Relaxed structures: K6B2AsP3

In K6B2AsP3, every K atom was replaced by Na or Cs. Each began in the structure of K6B2AsP3, and the atoms and the lattice relaxed within its symmetry.

Na6B2AsP3 (R3), relaxed in PBEsol:
{"group": "R3", "cell": {"a": 7.985, "c": 14.758}, "sites": [["As", "3a", 0, 0, 0.6684], ["B", "3a", 0, 0, 0.2924], ["B", "3a", 0, 0, 0.7962], ["Na", "9b", 0.0028, 0.2948, 0.5388], ["Na", "9b", 0.0053, 0.7147, 0.0418], ["P", "3a", 0, 0, 0.1715], ["P", "3a", 0, 0, 0.4133], ["P", "3a", 0, 0, 0.9165]]}

Cs6B2AsP3 (P1), relaxed in PBEsol:
12
Lattice="4.8827 -4.7992 -0.0027 4.8747 4.7895 0.0184 -3.352 0.0223 9.1742" pbc="T T T"
Cs 2.826 0.49 0.208
P 5.544 2.732 1.364
Cs 4.049 -3.311 2.268
B 4.036 2.76 2.303
P 2.528 2.742 3.242
Cs 5.285 0.515 4.414
Cs 1.172 -0.496 4.724
As 3.912 -2.734 5.927
B 2.316 -2.745 6.92
Cs 2.389 3.313 6.897
P 0.812 -2.707 7.847
Cs 3.565 -0.483 9.025
